Relaxed structures: LiAlGe

In LiAlGe, every Al atom was replaced by Ga or In. Each began in the structure of LiAlGe, and the atoms and the lattice relaxed within its symmetry.

LiAlGe (F-43m), relaxed in OFR2 (VASP):
{"group": "F-43m", "cell": {"a": 5.943}, "sites": [["Al", "4b", 0, 0, 0.5], ["Ge", "4c", 0.25, 0.25, 0.25], ["Li", "4a", 0, 0, 0]]}

LiAlGe (F-43m), relaxed in r2SCAN+D3(BJ) (GPAW):
{"group": "F-43m", "cell": {"a": 5.949}, "sites": [["Al", "4b", 0, 0, 0.5], ["Ge", "4c", 0.25, 0.25, 0.25], ["Li", "4a", 0, 0, 0]]}

LiAlGe (F-43m), relaxed in HSE06 (our DFT code):
{"group": "F-43m", "cell": {"a": 5.972}, "sites": [["Al", "4b", 0, 0, 0.5], ["Ge", "4c", 0.25, 0.25, 0.25], ["Li", "4a", 0, 0, 0]]}

LiAlGe (F-43m), relaxed in HSE12s (our DFT code):
{"group": "F-43m", "cell": {"a": 5.973}, "sites": [["Al", "4b", 0, 0, 0.5], ["Ge", "4c", 0.25, 0.25, 0.25], ["Li", "4a", 0, 0, 0]]}

LiAlGe (F-43m), relaxed in optB88-vdW (SIESTA):
{"group": "F-43m", "cell": {"a": 6.046}, "sites": [["Al", "4b", 0, 0, 0.5], ["Ge", "4c", 0.25, 0.25, 0.25], ["Li", "4a", 0, 0, 0]]}

LiGaGe (F-43m), relaxed in r2SCAN (our DFT code):
{"group": "F-43m", "cell": {"a": 5.951}, "sites": [["Ga", "4b", 0, 0, 0.5], ["Ge", "4c", 0.25, 0.25, 0.25], ["Li", "4a", 0, 0, 0]]}

LiGaGe (F-43m), relaxed in OFR2 (VASP):
{"group": "F-43m", "cell": {"a": 5.913}, "sites": [["Ga", "4b", 0, 0, 0.5], ["Ge", "4c", 0.25, 0.25, 0.25], ["Li", "4a", 0, 0, 0]]}

LiGaGe (F-43m), relaxed in r2SCAN+D3(BJ) (GPAW):
{"group": "F-43m", "cell": {"a": 5.929}, "sites": [["Ga", "4b", 0, 0, 0.5], ["Ge", "4c", 0.25, 0.25, 0.25], ["Li", "4a", 0, 0, 0]]}

LiGaGe (F-43m), relaxed in HSE06 (our DFT code):
{"group": "F-43m", "cell": {"a": 5.964}, "sites": [["Ga", "4b", 0, 0, 0.5], ["Ge", "4c", 0.25, 0.25, 0.25], ["Li", "4a", 0, 0, 0]]}

LiGaGe (F-43m), relaxed in HSE12s (our DFT code):
{"group": "F-43m", "cell": {"a": 5.967}, "sites": [["Ga", "4b", 0, 0, 0.5], ["Ge", "4c", 0.25, 0.25, 0.25], ["Li", "4a", 0, 0, 0]]}

LiGaGe (F-43m), relaxed in optB88-vdW (SIESTA):
{"group": "F-43m", "cell": {"a": 6.069}, "sites": [["Ga", "4b", 0, 0, 0.5], ["Ge", "4c", 0.25, 0.25, 0.25], ["Li", "4a", 0, 0, 0]]}

LiInGe (F-43m), relaxed in OFR2 (VASP):
{"group": "F-43m", "cell": {"a": 6.275}, "sites": [["Ge", "4c", 0.25, 0.25, 0.25], ["In", "4b", 0, 0, 0.5], ["Li", "4a", 0, 0, 0]]}

LiInGe (F-43m), relaxed in r2SCAN+D3(BJ) (GPAW):
{"group": "F-43m", "cell": {"a": 6.272}, "sites": [["Ge", "4c", 0.25, 0.25, 0.25], ["In", "4b", 0, 0, 0.5], ["Li", "4a", 0, 0, 0]]}

LiInGe (F-43m), relaxed in HSE06 (our DFT code):
{"group": "F-43m", "cell": {"a": 6.317}, "sites": [["Ge", "4c", 0.25, 0.25, 0.25], ["In", "4b", 0, 0, 0.5], ["Li", "4a", 0, 0, 0]]}

LiInGe (F-43m), relaxed in HSE12s (our DFT code):
{"group": "F-43m", "cell": {"a": 6.319}, "sites": [["Ge", "4c", 0.25, 0.25, 0.25], ["In", "4b", 0, 0, 0.5], ["Li", "4a", 0, 0, 0]]}

LiInGe (F-43m), relaxed in optB88-vdW (SIESTA):
{"group": "F-43m", "cell": {"a": 6.424}, "sites": [["Ge", "4c", 0.25, 0.25, 0.25], ["In", "4b", 0, 0, 0.5], ["Li", "4a", 0, 0, 0]]}

LiGaGe (F-43m), held on the lattice of LiAlGe, relaxed in r2SCAN (our DFT code):
{"group": "F-43m", "cell": {"a": 5.969}, "sites": [["Ga", "4b", 0, 0, 0.5], ["Ge", "4c", 0.25, 0.25, 0.25], ["Li", "4a", 0, 0, 0]]}

LiGaGe (F-43m), held on the lattice of LiAlGe, relaxed in OFR2 (VASP):
{"group": "F-43m", "cell": {"a": 5.943}, "sites": [["Ga", "4b", 0, 0, 0.5], ["Ge", "4c", 0.25, 0.25, 0.25], ["Li", "4a", 0, 0, 0]]}

LiGaGe (F-43m), held on the lattice of LiAlGe, relaxed in r2SCAN+D3(BJ) (GPAW):
{"group": "F-43m", "cell": {"a": 5.949}, "sites": [["Ga", "4b", 0, 0, 0.5], ["Ge", "4c", 0.25, 0.25, 0.25], ["Li", "4a", 0, 0, 0]]}

LiGaGe (F-43m), held on the lattice of LiAlGe, relaxed in HSE06 (our DFT code):
{"group": "F-43m", "cell": {"a": 5.972}, "sites": [["Ga", "4b", 0, 0, 0.5], ["Ge", "4c", 0.25, 0.25, 0.25], ["Li", "4a", 0, 0, 0]]}

LiGaGe (F-43m), held on the lattice of LiAlGe, relaxed in HSE12s (our DFT code):
{"group": "F-43m", "cell": {"a": 5.973}, "sites": [["Ga", "4b", 0, 0, 0.5], ["Ge", "4c", 0.25, 0.25, 0.25], ["Li", "4a", 0, 0, 0]]}

LiGaGe (F-43m), held on the lattice of LiAlGe, relaxed in optB88-vdW (SIESTA):
{"group": "F-43m", "cell": {"a": 6.047}, "sites": [["Ga", "4b", 0, 0, 0.5], ["Ge", "4c", 0.25, 0.25, 0.25], ["Li", "4a", 0, 0, 0]]}
